Relaxed structures: Rb2Sc2Bi2Se

One point defect at a time was put into Rb2Sc2Bi2Se: Se vacancy; Sc-on-Bi antisite; O interstitial. The perfect cell has 35 atoms. Its lattice was held, and the atoms relaxed.

A neutral Se vacancy in Rb2Sc2Bi2Se (I4/mmm), 35-atom cell, relaxed in r2SCAN:
{"group": "I4/m", "cell": {"a": 11.438, "c": 18.756}, "sites": [["Bi", "4e", 0, 0, 0.3963], ["Bi", "16i", 0.0978, 0.7055, 0.1038], ["Rb", "4e", 0, 0, 0.1794], ["Rb", "16i", 0.0984, 0.7004, 0.3195], ["Sc", "4c", 0, 0.5, 0], ["Sc", "8h", 0.0963, 0.1914, 0], ["Sc", "8h", 0.0978, 0.2012, 0.5], ["Se", "8h", 0.1051, 0.6982, 0.5]]}

A neutral Se vacancy in Rb2Sc2Bi2Se (I4/mmm), 35-atom cell, relaxed in PBEsol:
{"group": "I4/m", "cell": {"a": 11.319, "c": 18.502}, "sites": [["Bi", "4e", 0, 0, 0.3965], ["Bi", "16i", 0.0978, 0.7055, 0.1037], ["Rb", "4e", 0, 0, 0.1793], ["Rb", "16i", 0.0982, 0.7005, 0.3194], ["Sc", "4c", 0, 0.5, 0], ["Sc", "8h", 0.0966, 0.1916, 0], ["Sc", "8h", 0.097, 0.2011, 0.5], ["Se", "8h", 0.1059, 0.6982, 0.5]]}

A neutral Sc-on-Bi antisite in Rb2Sc2Bi2Se (I4/mmm), 35-atom cell, relaxed in r2SCAN:
35
Lattice="-10.2307 5.1153 0 5.1153 10.2307 0 7.673 2.5577 -9.3779" pbc="T T T"
Sc -0.001 11.611 -9.348
Sc 2.957 15.487 -9.282
Sc 7.22 10.363 -9.241
Sc 10.17 13.046 -9.231
Bi 0.056 5.167 -7.366
Bi 5.129 5.282 -7.405
Bi 5.015 10.326 -7.314
Bi 10.191 10.586 -7.348
Bi 0.028 9.922 -7.143
Rb 7.765 7.755 -6.1
Rb 2.418 12.843 -6.113
Rb 2.615 7.637 -6.037
Rb -2.568 7.72 -5.969
Rb 7.609 12.915 -5.992
Rb -0.133 5.036 -3.493
Rb -5.106 5.1 -3.456
Rb -4.996 10.158 -3.495
Rb 5.009 10.167 -3.418
Rb 0.01 10.277 -3.362
Bi 2.516 2.294 -2.242
Bi -2.531 7.738 -2.038
Bi -2.563 12.832 -2.024
Bi 2.506 12.842 -2.032
Sc 2.533 7.004 -0.605
Se 0.348 5.296 -0.192
Se -5.473 10.401 -0.195
Se -0.031 0.081 -0.061
Sc -5.187 2.645 -0.052
Sc -0.26 2.627 -0.081
Sc -2.467 5.095 -0.076
Se -5.055 5.202 -0.064
Sc -4.788 7.735 -0.053
Sc -7.646 5.249 -0.045
Se -0.075 10.31 -0.032
Sc -2.669 10.371 -0.044

A neutral Sc-on-Bi antisite in Rb2Sc2Bi2Se (I4/mmm), 35-atom cell, relaxed in PBEsol:
35
Lattice="-10.1241 5.0621 0 5.0621 10.1241 0 7.5931 2.531 -9.2509" pbc="T T T"
Sc -0.006 11.523 -9.152
Sc 7.164 10.262 -9.107
Sc 10.064 12.919 -9.128
Sc 2.909 15.326 -9.148
Bi 0.062 5.113 -7.26
Bi 5.07 5.228 -7.305
Bi 10.087 10.432 -7.307
Bi 4.954 10.218 -7.214
Bi 0.026 9.782 -7.013
Rb 7.667 7.661 -6.016
Rb 2.403 12.689 -6.027
Rb 2.597 7.55 -5.938
Rb -2.558 7.619 -5.886
Rb 7.543 12.777 -5.902
Rb -0.144 4.986 -3.457
Rb -4.926 10.063 -3.457
Rb -5.06 5.044 -3.41
Rb 4.977 10.073 -3.373
Rb 0.004 10.173 -3.311
Bi 2.505 2.295 -2.17
Bi -2.506 7.661 -2.013
Bi -2.534 12.703 -1.995
Bi 2.479 12.716 -2.009
Sc 2.505 6.933 -0.695
Se 0.336 5.248 -0.208
Se -5.412 10.296 -0.209
Se -0.029 0.086 -0.059
Sc -0.24 2.608 -0.075
Se -4.998 5.15 -0.062
Sc -2.433 5.076 -0.071
Sc -4.783 7.659 -0.065
Sc -5.116 2.622 -0.045
Sc -7.563 5.164 -0.031
Sc -2.655 10.244 -0.036
Se -0.079 10.209 -0.021

A neutral O interstitial in Rb2Sc2Bi2Se (I4/mmm), 35-atom cell, relaxed in r2SCAN:
36
Lattice="-10.2307 5.1153 0 5.1153 10.2307 0 7.673 2.5577 -9.3779" pbc="T T T"
Se 2.68 7.752 -9.353
Se 2.619 12.737 -9.33
Sc 2.85 15.338 -9.334
Sc 10.338 11.89 -8.854
Sc 0.117 13.698 -8.853
O 1.17 15.351 -8.251
Bi 5.204 5.017 -7.54
Bi 0.093 5.185 -7.454
Bi 0.054 10.233 -7.477
Bi 5.69 10.247 -7.355
Bi 8.751 10.229 -6.854
Rb 2.67 7.706 -6.057
Rb -2.421 7.692 -6.024
Rb 2.826 12.734 -5.989
Rb 2.496 3.105 -5.907
Rb -2.654 12.217 -5.895
Rb -5.119 5.101 -3.467
Rb 0.1 5.15 -3.473
Rb 5.175 10.114 -3.463
Rb 0.225 10.345 -3.491
Rb -5.169 10.23 -3.344
Bi 2.465 2.299 -2.211
Bi -2.426 2.812 -2.165
Bi -2.673 7.745 -1.972
Bi 2.541 7.66 -2.019
Bi -2.393 12.734 -2.043
Sc -0.216 7.692 -0.372
Sc -5.633 7.694 -0.328
Sc -4.775 2.571 -0.18
Sc 0.164 2.574 -0.157
Sc -2.386 5.041 -0.18
Se 0.218 10.249 -0.17
Sc -7.608 4.955 -0.136
Se 0.223 5.133 -0.143
Se 5.097 10.224 -0.113
Sc -2.39 10.352 -0.092

A neutral O interstitial in Rb2Sc2Bi2Se (I4/mmm), 35-atom cell, relaxed in PBEsol:
36
Lattice="-10.1241 5.0621 0 5.0621 10.1241 0 7.5931 2.531 -9.2509" pbc="T T T"
Se 2.645 7.663 -9.231
Se 2.585 12.624 -9.221
Sc 2.826 15.195 -9.225
Sc 10.233 11.782 -8.707
Sc 0.131 13.549 -8.708
O 1.162 15.206 -8.095
Bi 5.146 4.925 -7.492
Bi 0.126 5.143 -7.367
Bi 0.078 10.149 -7.384
Bi 5.574 10.125 -7.307
Bi 8.63 10.117 -6.757
Rb -2.37 7.61 -5.965
Rb 2.636 7.633 -5.97
Rb 2.804 12.608 -5.912
Rb 2.465 3.064 -5.828
Rb 7.482 7.016 -5.83
Rb -5.057 5.026 -3.422
Rb 0.082 5.084 -3.407
Rb 5.161 10.014 -3.443
Rb 0.225 10.237 -3.434
Rb -5.117 10.126 -3.305
Bi 2.47 2.309 -2.167
Bi -2.404 2.711 -2.058
Bi -2.656 7.643 -1.964
Bi 2.534 7.581 -1.996
Bi -2.367 12.606 -2.018
Sc -0.177 7.611 -0.399
Sc -5.46 7.614 -0.329
Se 5.032 10.133 -0.153
Sc 0.164 12.674 -0.155
Sc 0.173 2.555 -0.145
Sc -7.544 4.989 -0.131
Sc -2.371 4.98 -0.139
Se 0.227 5.083 -0.117
Se 0.212 10.139 -0.144
Sc -2.379 10.199 -0.089
